Relaxed structures: Hf2Ti3N5

Biaxial strain was applied to Hf2Ti3N5 in the (001) plane. Positive strain is tensile. Indices refer to the conventional cell of the ordered crystal (C2/m). On the cubic axes of the simpler crystal in which Ti and Hf aren't told apart, (001) is of the type {311}. The atoms and the rest of the lattice relaxed, so that the only stress is the imposed one.

Hf2Ti3N5 (C2/m), relaxed in WC (SIESTA):
{"group": "C2/m", "cell": {"a": 10.199, "b": 3.084, "c": 7.548, "beta": 119.52}, "sites": [["Hf", "4i", 0.1986, 0.5, 0.7939], ["N", "2d", 0, 0.5, 0.5], ["N", "4i", 0.095, 0, 0.8974], ["N", "4i", 0.197, 0.5, 0.3025], ["Ti", "2b", 0, 0.5, 0], ["Ti", "4i", 0.1038, 0, 0.3979]]}

Hf2Ti3N5 (C2/m), -0.8% biaxial strain in the (001) plane, relaxed in PBEsol (VASP):
{"group": "C2/m", "cell": {"a": 10.072, "b": 3.048, "c": 7.539, "beta": 119.33}, "sites": [["Hf", "4i", 0.1989, 0.5, 0.7946], ["N", "2d", 0, 0.5, 0.5], ["N", "4i", 0.095, 0, 0.8978], ["N", "4i", 0.1967, 0.5, 0.3029], ["Ti", "2b", 0, 0.5, 0], ["Ti", "4i", 0.1035, 0, 0.3992]]}

Hf2Ti3N5 (C2/m), -0.8% biaxial strain in the (001) plane, relaxed in WC (SIESTA):
{"group": "C2/m", "cell": {"a": 10.116, "b": 3.06, "c": 7.57, "beta": 119.33}, "sites": [["Hf", "4i", 0.1987, 0.5, 0.7943], ["N", "2d", 0, 0.5, 0.5], ["N", "4i", 0.0948, 0, 0.8978], ["N", "4i", 0.1967, 0.5, 0.3029], ["Ti", "2b", 0, 0.5, 0], ["Ti", "4i", 0.1036, 0, 0.3989]]}

Hf2Ti3N5 (C2/m), -1.6% biaxial strain in the (001) plane, relaxed in PBEsol (VASP):
{"group": "C2/m", "cell": {"a": 9.991, "b": 3.023, "c": 7.567, "beta": 119.18}, "sites": [["Hf", "4i", 0.199, 0.5, 0.795], ["N", "2d", 0, 0.5, 0.5], ["N", "4i", 0.0948, 0, 0.8981], ["N", "4i", 0.1965, 0.5, 0.3033], ["Ti", "2b", 0, 0.5, 0], ["Ti", "4i", 0.1035, 0, 0.4002]]}

Hf2Ti3N5 (C2/m), -1.6% biaxial strain in the (001) plane, relaxed in WC (SIESTA):
{"group": "C2/m", "cell": {"a": 10.035, "b": 3.035, "c": 7.597, "beta": 119.17}, "sites": [["Hf", "4i", 0.1987, 0.5, 0.7947], ["N", "2d", 0, 0.5, 0.5], ["N", "4i", 0.0946, 0, 0.8981], ["N", "4i", 0.1964, 0.5, 0.3033], ["Ti", "2b", 0, 0.5, 0], ["Ti", "4i", 0.1036, 0, 0.3999]]}

Hf2Ti3N5 (C2/m), -2.4% biaxial strain in the (001) plane, relaxed in PBEsol (VASP):
{"group": "C2/m", "cell": {"a": 9.91, "b": 2.999, "c": 7.598, "beta": 119.05}, "sites": [["Hf", "4i", 0.199, 0.5, 0.7953], ["N", "2d", 0, 0.5, 0.5], ["N", "4i", 0.0946, 0, 0.8984], ["N", "4i", 0.1963, 0.5, 0.3037], ["Ti", "2b", 0, 0.5, 0], ["Ti", "4i", 0.1036, 0, 0.4012]]}

Hf2Ti3N5 (C2/m), -2.4% biaxial strain in the (001) plane, relaxed in WC (SIESTA):
{"group": "C2/m", "cell": {"a": 9.953, "b": 3.011, "c": 7.627, "beta": 119.03}, "sites": [["Hf", "4i", 0.1988, 0.5, 0.795], ["N", "2d", 0, 0.5, 0.5], ["N", "4i", 0.0944, 0, 0.8984], ["N", "4i", 0.1962, 0.5, 0.3037], ["Ti", "2b", 0, 0.5, 0], ["Ti", "4i", 0.1036, 0, 0.4009]]}

Hf2Ti3N5 (C2/m), -2.4% biaxial strain in the (001) plane, other dimensions held, relaxed in PBEsol (VASP):
{"group": "C2/m", "cell": {"a": 9.91, "b": 2.999, "c": 7.473, "beta": 118.93}, "sites": [["Hf", "4i", 0.1993, 0.5, 0.7954], ["N", "2d", 0, 0.5, 0.5], ["N", "4i", 0.0942, 0, 0.898], ["N", "4i", 0.1959, 0.5, 0.3037], ["Ti", "2b", 0, 0.5, 0], ["Ti", "4i", 0.1025, 0, 0.4004]]}

Hf2Ti3N5 (C2/m), -2.4% biaxial strain in the (001) plane, other dimensions held, relaxed in WC (SIESTA):
{"group": "C2/m", "cell": {"a": 9.953, "b": 3.011, "c": 7.504, "beta": 118.92}, "sites": [["Hf", "4i", 0.1992, 0.5, 0.7952], ["N", "2d", 0, 0.5, 0.5], ["N", "4i", 0.094, 0, 0.898], ["N", "4i", 0.1959, 0.5, 0.3038], ["Ti", "2b", 0, 0.5, 0], ["Ti", "4i", 0.1025, 0, 0.4002]]}
